Relaxed structures: CoNi8

In CoNi8, every Ni atom was replaced by Fe, Cu or Pt. Each began in the structure of CoNi8, and the atoms and the lattice relaxed within its symmetry.

CoNi8 (I4/mmm), spin-polarized, relaxed in r2SCAN+rVV10:
{"group": "I4/mmm", "cell": {"a": 7.346, "c": 3.477}, "sites": [["Co", "2a", 0, 0, 0], ["Ni", "8h", 0.1652, 0.1652, 0.5], ["Ni", "8i", 0, 0.3324, 0]]}

CoNi8 (I4/mmm), spin-polarized, relaxed in HSE06:
{"group": "I4/mmm", "cell": {"a": 7.664, "c": 3.444}, "sites": [["Co", "2a", 0, 0, 0], ["Ni", "8h", 0.1678, 0.1678, 0.5], ["Ni", "8i", 0, 0.3364, 0]]}

CoNi8 (I4/mmm), spin-polarized, relaxed in HISS:
{"group": "I4/mmm", "cell": {"a": 7.762, "c": 3.43}, "sites": [["Co", "2a", 0, 0, 0], ["Ni", "8h", 0.1677, 0.1677, 0.5], ["Ni", "8i", 0, 0.3391, 0]]}

CoFe8 (I4/mmm), relaxed in r2SCAN:
{"group": "I4/mmm", "cell": {"a": 7.231, "c": 3.414}, "sites": [["Co", "2a", 0, 0, 0], ["Fe", "8h", 0.1676, 0.1676, 0.5], ["Fe", "8i", 0, 0.3341, 0]]}

CoFe8 (I4/mmm), relaxed in PBEsol:
{"group": "I4/mmm", "cell": {"a": 7.219, "c": 3.408}, "sites": [["Co", "2a", 0, 0, 0], ["Fe", "8h", 0.1676, 0.1676, 0.5], ["Fe", "8i", 0, 0.3341, 0]]}

CoFe8 (I4/mmm), relaxed in r2SCAN+rVV10:
{"group": "I4/mmm", "cell": {"a": 7.212, "c": 3.406}, "sites": [["Co", "2a", 0, 0, 0], ["Fe", "8h", 0.1675, 0.1675, 0.5], ["Fe", "8i", 0, 0.334, 0]]}

CoFe8 (I4/mmm), relaxed in HSE06:
{"group": "I4/mmm", "cell": {"a": 7.227, "c": 3.405}, "sites": [["Co", "2a", 0, 0, 0], ["Fe", "8h", 0.1665, 0.1665, 0.5], ["Fe", "8i", 0, 0.3337, 0]]}

CoFe8 (I4/mmm), relaxed in HISS:
{"group": "I4/mmm", "cell": {"a": 7.292, "c": 3.421}, "sites": [["Co", "2a", 0, 0, 0], ["Fe", "8h", 0.1652, 0.1652, 0.5], ["Fe", "8i", 0, 0.3311, 0]]}

CoCu8 (I4/mmm), spin-polarized, relaxed in r2SCAN+rVV10:
{"group": "I4/mmm", "cell": {"a": 7.556, "c": 3.573}, "sites": [["Co", "2a", 0, 0, 0], ["Cu", "8h", 0.1667, 0.1667, 0.5], ["Cu", "8i", 0, 0.3334, 0]]}

CoCu8 (I4/mmm), spin-polarized, relaxed in HSE06:
{"group": "I4/mmm", "cell": {"a": 7.711, "c": 3.654}, "sites": [["Co", "2a", 0, 0, 0], ["Cu", "8h", 0.1673, 0.1673, 0.5], ["Cu", "8i", 0, 0.3337, 0]]}

CoCu8 (I4/mmm), spin-polarized, relaxed in HISS:
{"group": "I4/mmm", "cell": {"a": 7.71, "c": 3.652}, "sites": [["Co", "2a", 0, 0, 0], ["Cu", "8h", 0.1676, 0.1676, 0.5], ["Cu", "8i", 0, 0.3339, 0]]}

CoPt8 (I4/mmm), spin-polarized, relaxed in r2SCAN+rVV10:
{"group": "I4/mmm", "cell": {"a": 8.272, "c": 3.885}, "sites": [["Co", "2a", 0, 0, 0], ["Pt", "8h", 0.1626, 0.1626, 0.5], ["Pt", "8i", 0, 0.329, 0]]}

CoPt8 (I4/mmm), spin-polarized, relaxed in HSE06 (doubtful):
{"group": "I4/mmm", "cell": {"a": 8.323, "c": 3.884}, "sites": [["Co", "2a", 0, 0, 0], ["Pt", "8h", 0.1631, 0.1631, 0.5], ["Pt", "8i", 0, 0.3298, 0]]}

CoPt8 (I4/mmm), spin-polarized, relaxed in HISS (doubtful):
{"group": "I4/mmm", "cell": {"a": 8.297, "c": 3.9}, "sites": [["Co", "2a", 0, 0, 0], ["Pt", "8h", 0.1633, 0.1633, 0.5], ["Pt", "8i", 0, 0.3303, 0]]}

CoCu8 (I4/mmm), held on the lattice of CoNi8, spin-polarized, relaxed in r2SCAN:
{"group": "I4/mmm", "cell": {"a": 7.371, "c": 3.49}, "sites": [["Co", "2a", 0, 0, 0], ["Cu", "8h", 0.1666, 0.1666, 0.5], ["Cu", "8i", 0, 0.3334, 0]]}

CoCu8 (I4/mmm), held on the lattice of CoNi8, spin-polarized, relaxed in PBEsol:
{"group": "I4/mmm", "cell": {"a": 7.349, "c": 3.462}, "sites": [["Co", "2a", 0, 0, 0], ["Cu", "8h", 0.1659, 0.1659, 0.5], ["Cu", "8i", 0, 0.3323, 0]]}

CoCu8 (I4/mmm), held on the lattice of CoNi8, spin-polarized, relaxed in r2SCAN+rVV10:
{"group": "I4/mmm", "cell": {"a": 7.347, "c": 3.477}, "sites": [["Co", "2a", 0, 0, 0], ["Cu", "8h", 0.1666, 0.1666, 0.5], ["Cu", "8i", 0, 0.3334, 0]]}

CoCu8 (I4/mmm), held on the lattice of CoNi8, spin-polarized, relaxed in HSE06:
{"group": "I4/mmm", "cell": {"a": 7.664, "c": 3.445}, "sites": [["Co", "2a", 0, 0, 0], ["Cu", "8h", 0.1673, 0.1673, 0.5], ["Cu", "8i", 0, 0.3336, 0]]}

CoCu8 (I4/mmm), held on the lattice of CoNi8, spin-polarized, relaxed in HISS:
{"group": "I4/mmm", "cell": {"a": 7.763, "c": 3.432}, "sites": [["Co", "2a", 0, 0, 0], ["Cu", "8h", 0.1676, 0.1676, 0.5], ["Cu", "8i", 0, 0.3337, 0]]}
